Relaxed structures: Ti3VN4

Biaxial strain was applied to Ti3VN4 in the (001) plane. Positive strain is tensile. Indices refer to the conventional cell of the ordered crystal (Cmmm). On the cubic axes of the simpler crystal in which Ti and V aren't told apart, (001) is of the type {110}. The atoms and the rest of the lattice relaxed, so that the only stress is the imposed one.

Ti3VN4 (Cmmm), relaxed in PBEsol (Quantum ESPRESSO):
{"group": "Cmmm", "cell": {"a": 5.886, "b": 8.344, "c": 2.954}, "sites": [["N", "4h", 0.2479, 0.5, 0.5], ["N", "4i", 0, 0.2506, 0], ["Ti", "2a", 0, 0, 0], ["Ti", "4f", 0.25, 0.25, 0.5], ["V", "2b", 0, 0.5, 0]]}

Ti3VN4 (Cmmm), relaxed in rMS-RPBEl (VASP):
{"group": "Cmmm", "cell": {"a": 5.961, "b": 8.443, "c": 2.986}, "sites": [["N", "4h", 0.2493, 0.5, 0.5], ["N", "4i", 0, 0.2496, 0], ["Ti", "2a", 0, 0, 0], ["Ti", "4f", 0.25, 0.25, 0.5], ["V", "2b", 0, 0.5, 0]]}

Ti3VN4 (Cmmm), -0.75% biaxial strain in the (001) plane, relaxed in r2SCAN (VASP):
{"group": "Cmmm", "cell": {"a": 5.892, "b": 8.353, "c": 2.993}, "sites": [["N", "4h", 0.249, 0.5, 0.5], ["N", "4i", 0, 0.2499, 0], ["Ti", "2a", 0, 0, 0], ["Ti", "4f", 0.25, 0.25, 0.5], ["V", "2b", 0, 0.5, 0]]}

Ti3VN4 (Cmmm), -0.75% biaxial strain in the (001) plane, relaxed in PBEsol (Quantum ESPRESSO):
{"group": "Cmmm", "cell": {"a": 5.842, "b": 8.282, "c": 2.968}, "sites": [["N", "4h", 0.2479, 0.5, 0.5], ["N", "4i", 0, 0.2506, 0], ["Ti", "2a", 0, 0, 0], ["Ti", "4f", 0.25, 0.25, 0.5], ["V", "2b", 0, 0.5, 0]]}

Ti3VN4 (Cmmm), -0.75% biaxial strain in the (001) plane, relaxed in rMS-RPBEl (VASP):
{"group": "Cmmm", "cell": {"a": 5.916, "b": 8.38, "c": 3.0}, "sites": [["N", "4h", 0.2492, 0.5, 0.5], ["N", "4i", 0, 0.2497, 0], ["Ti", "2a", 0, 0, 0], ["Ti", "4f", 0.25, 0.25, 0.5], ["V", "2b", 0, 0.5, 0]]}

Ti3VN4 (Cmmm), -1.5% biaxial strain in the (001) plane, relaxed in r2SCAN (VASP):
{"group": "Cmmm", "cell": {"a": 5.847, "b": 8.29, "c": 3.007}, "sites": [["N", "4h", 0.2489, 0.5, 0.5], ["N", "4i", 0, 0.25, 0], ["Ti", "2a", 0, 0, 0], ["Ti", "4f", 0.25, 0.25, 0.5], ["V", "2b", 0, 0.5, 0]]}

Ti3VN4 (Cmmm), -1.5% biaxial strain in the (001) plane, relaxed in PBEsol (Quantum ESPRESSO):
{"group": "Cmmm", "cell": {"a": 5.798, "b": 8.219, "c": 2.983}, "sites": [["N", "4h", 0.2479, 0.5, 0.5], ["N", "4i", 0, 0.2507, 0], ["Ti", "2a", 0, 0, 0], ["Ti", "4f", 0.25, 0.25, 0.5], ["V", "2b", 0, 0.5, 0]]}

Ti3VN4 (Cmmm), -1.5% biaxial strain in the (001) plane, relaxed in rMS-RPBEl (VASP):
{"group": "Cmmm", "cell": {"a": 5.871, "b": 8.317, "c": 3.013}, "sites": [["N", "4h", 0.2492, 0.5, 0.5], ["N", "4i", 0, 0.2499, 0], ["Ti", "2a", 0, 0, 0], ["Ti", "4f", 0.25, 0.25, 0.5], ["V", "2b", 0, 0.5, 0]]}

Ti3VN4 (Cmmm), -2.25% biaxial strain in the (001) plane, relaxed in r2SCAN (VASP):
{"group": "Cmmm", "cell": {"a": 5.803, "b": 8.226, "c": 3.022}, "sites": [["N", "4h", 0.2488, 0.5, 0.5], ["N", "4i", 0, 0.2501, 0], ["Ti", "2a", 0, 0, 0], ["Ti", "4f", 0.25, 0.25, 0.5], ["V", "2b", 0, 0.5, 0]]}

Ti3VN4 (Cmmm), -2.25% biaxial strain in the (001) plane, relaxed in PBEsol (Quantum ESPRESSO):
{"group": "Cmmm", "cell": {"a": 5.754, "b": 8.157, "c": 2.998}, "sites": [["N", "4h", 0.2478, 0.5, 0.5], ["N", "4i", 0, 0.2508, 0], ["Ti", "2a", 0, 0, 0], ["Ti", "4f", 0.25, 0.25, 0.5], ["V", "2b", 0, 0.5, 0]]}

Ti3VN4 (Cmmm), -2.25% biaxial strain in the (001) plane, relaxed in rMS-RPBEl (VASP):
{"group": "Cmmm", "cell": {"a": 5.826, "b": 8.253, "c": 3.028}, "sites": [["N", "4h", 0.2491, 0.5, 0.5], ["N", "4i", 0, 0.25, 0], ["Ti", "2a", 0, 0, 0], ["Ti", "4f", 0.25, 0.25, 0.5], ["V", "2b", 0, 0.5, 0]]}

Ti3VN4 (Cmmm), -2.25% biaxial strain in the (001) plane, other dimensions held, relaxed in r2SCAN (VASP):
{"group": "Cmmm", "cell": {"a": 5.803, "b": 8.226, "c": 2.979}, "sites": [["N", "4h", 0.2487, 0.5, 0.5], ["N", "4i", 0, 0.2501, 0], ["Ti", "2a", 0, 0, 0], ["Ti", "4f", 0.25, 0.25, 0.5], ["V", "2b", 0, 0.5, 0]]}

Ti3VN4 (Cmmm), -2.25% biaxial strain in the (001) plane, other dimensions held, relaxed in PBEsol (Quantum ESPRESSO):
{"group": "Cmmm", "cell": {"a": 5.754, "b": 8.157, "c": 2.954}, "sites": [["N", "4h", 0.2477, 0.5, 0.5], ["N", "4i", 0, 0.2508, 0], ["Ti", "2a", 0, 0, 0], ["Ti", "4f", 0.25, 0.25, 0.5], ["V", "2b", 0, 0.5, 0]]}

Ti3VN4 (Cmmm), -2.25% biaxial strain in the (001) plane, other dimensions held, relaxed in rMS-RPBEl (VASP):
{"group": "Cmmm", "cell": {"a": 5.826, "b": 8.253, "c": 2.987}, "sites": [["N", "4h", 0.249, 0.5, 0.5], ["N", "4i", 0, 0.25, 0], ["Ti", "2a", 0, 0, 0], ["Ti", "4f", 0.25, 0.25, 0.5], ["V", "2b", 0, 0.5, 0]]}
